Relaxed structures: CaY2Te3

Films of CaY2Te3 with (010) faces were cut to different thicknesses. Each has the bulk's composition, and bare surfaces. The in-plane lattice was held at the bulk's, and all atoms relaxed.

CaY2Te3 (Immm), relaxed in PBEsol (VASP):
{"group": "Immm", "cell": {"a": 4.321, "b": 6.125, "c": 13.057}, "sites": [["Ca", "2a", 0, 0, 0], ["Te", "2d", 0, 0.5, 0], ["Te", "4j", 0, 0.5, 0.3317], ["Y", "4i", 0, 0, 0.3354]]}

The (010) surface of CaY2Te3 (Immm), 6.1 Å film, relaxed in r2SCAN (VASP):
12
Lattice="13.2293 0 0 0 4.3862 0 0 0 16.0592" pbc="T T F"
Te 4.303 0 6.131
Te 8.927 0 6.131
Te 0 0 6.347
Ca 6.615 2.193 6.589
Y 2.203 2.193 6.866
Y 11.027 2.193 6.866
Y 4.412 0 9.193
Y 8.817 0 9.193
Ca 0 0 9.47
Te 6.615 2.193 9.713
Te 2.312 2.193 9.928
Te 10.917 2.193 9.928

The (010) surface of CaY2Te3 (Immm), 6.1 Å film, relaxed in PBEsol (VASP):
12
Lattice="13.0569 0 0 0 4.3212 0 0 0 16.0592" pbc="T T F"
Te 4.243 0 6.145
Te 8.814 0 6.145
Te 0 0 6.36
Ca 6.528 2.161 6.609
Y 2.162 2.161 6.883
Y 10.894 2.161 6.883
Y 4.366 0 9.176
Y 8.691 0 9.176
Ca 0 0 9.451
Te 6.528 2.161 9.699
Te 2.286 2.161 9.914
Te 10.771 2.161 9.914

The (010) surface of CaY2Te3 (Immm), 9.2 Å film, relaxed in r2SCAN (VASP):
18
Lattice="13.2293 0 0 0 4.3862 0 0 0 19.1184" pbc="T T F"
Te 0 0 6.216
Te 4.345 0 6.296
Te 8.884 0 6.296
Ca 6.615 2.193 6.529
Y 2.172 2.193 6.668
Y 11.057 2.193 6.668
Ca 0 0 9.559
Y 4.366 0 9.559
Y 8.863 0 9.559
Te 2.198 2.193 9.559
Te 6.615 2.193 9.559
Te 11.032 2.193 9.559
Y 2.172 2.193 12.45
Y 11.057 2.193 12.45
Ca 6.615 2.193 12.59
Te 4.345 0 12.822
Te 8.884 0 12.822
Te 0 0 12.902

The (010) surface of CaY2Te3 (Immm), 9.2 Å film, relaxed in PBEsol (VASP):
18
Lattice="13.0569 0 0 0 4.3212 0 0 0 19.1184" pbc="T T F"
Te 0 0 6.264
Te 4.289 0 6.342
Te 8.768 0 6.342
Ca 6.528 2.161 6.571
Y 2.14 2.161 6.699
Y 10.916 2.161 6.699
Ca 0 0 9.559
Y 4.33 0 9.559
Y 8.727 0 9.559
Te 2.172 2.161 9.559
Te 6.528 2.161 9.559
Te 10.885 2.161 9.559
Y 2.14 2.161 12.42
Y 10.916 2.161 12.42
Ca 6.528 2.161 12.547
Te 4.289 0 12.776
Te 8.768 0 12.776
Te 0 0 12.855

The (010) surface of CaY2Te3 (Immm), 12.2 Å film, relaxed in r2SCAN (VASP):
24
Lattice="13.2293 0 0 0 4.3862 0 0 0 22.1776" pbc="T T F"
Te 0 0 6.226
Te 4.318 0 6.186
Te 8.911 0 6.186
Ca 6.615 2.193 6.491
Y 2.172 2.193 6.773
Y 11.057 2.193 6.773
Ca 0 0 9.445
Y 4.373 0 9.351
Y 8.856 0 9.351
Te 6.615 2.193 9.537
Te 2.211 2.193 9.732
Te 11.019 2.193 9.732
Te 4.404 0 12.446
Te 8.825 0 12.446
Te 0 0 12.641
Ca 6.615 2.193 12.732
Y 2.242 2.193 12.827
Y 10.988 2.193 12.827
Y 4.443 0 15.404
Y 8.787 0 15.404
Ca 0 0 15.686
Te 2.296 2.193 15.991
Te 6.615 2.193 15.951
Te 10.933 2.193 15.991

The (010) surface of CaY2Te3 (Immm), 12.2 Å film, relaxed in PBEsol (VASP):
24
Lattice="13.0569 0 0 0 4.3212 0 0 0 22.1776" pbc="T T F"
Te 4.259 0 6.224
Te 8.798 0 6.224
Te 0 0 6.291
Ca 6.528 2.161 6.566
Y 2.149 2.161 6.839
Y 10.908 2.161 6.839
Y 4.334 0 9.344
Y 8.723 0 9.344
Ca 0 0 9.461
Te 6.528 2.161 9.58
Te 2.189 2.161 9.773
Te 10.868 2.161 9.773
Te 4.339 0 12.405
Te 8.717 0 12.405
Te 0 0 12.598
Ca 6.528 2.161 12.717
Y 2.195 2.161 12.834
Y 10.862 2.161 12.834
Y 4.38 0 15.338
Y 8.677 0 15.338
Ca 0 0 15.612
Te 6.528 2.161 15.887
Te 2.269 2.161 15.953
Te 10.787 2.161 15.953
